Tetragonal Ni3Cu3Sb2 from first principles

This crystal was built from Co3Cu3Sb2 (P-4m2; itself made from Ni3Fe by substitution) by replacing Co by Ni.

Quantum ESPRESSO relaxed the cell in PBEsol, with GBRV 1.5 ultrasoft PBEsol pseudopotentials, cutoffs of 45 Ry for the orbitals and 360 Ry for the density, and Gaussian smearing of 0.1 eV. A copy was also relaxed with the machine-learned potential MACE-MPA-0 and r2SCAN (our DFT code).

Computing times, on virtual CPUs of a shared Intel Xeon (Granite Rapids) server
Method | k-points | One run
PBEsol (Quantum ESPRESSO) | 9×9×5 | 1.7 min on 8 CPUs
r2SCAN (our DFT code) | 9×9×5 | not given
MACE-MPA-0 | n/a | under 1 s on 1 CPU
One run is the wall time to compute the 8-atom cell from scratch, at fixed geometry with those k-points, plus any analysis of its bands, orbitals and charges, which differs between methods.

The density of states is a broadened average over interpolated bands, and can be 20% or more from the value at the Fermi level itself. The properties listed below are for a state with no moment on Ni.

Property | PBEsol | MACE-MPA-0 | r2SCAN
Formation energy (eV/atom) | −0.021 | −0.016 | 0.024
Volume per atom (Å³) | 13.18 | 13.73 | 13.36
Bulk modulus (GPa) | n/a | 131 | n/a
Density of states at E_F (states/eV per atom) | 0.52 | n/a | 0.48

It has no band gap in PBEsol.

At 0 K, MACE-MPA-0 finds no imaginary vibration in a supercell of 32 atoms.

{"space_group": "P-4m2 (No. 115)", "abc_angstrom": [3.739, 3.739, 7.546], "angles": [90, 90, 90], "sites": [["Ni", "2g", 0, 0.5, 0.2483], ["Ni", "1c", 0.5, 0.5, 0.5], ["Cu", "1b", 0.5, 0.5, 0], ["Cu", "2g", 0.5, 0, 0.2521], ["Sb", "1a", 0, 0, 0], ["Sb", "1d", 0, 0, 0.5]]}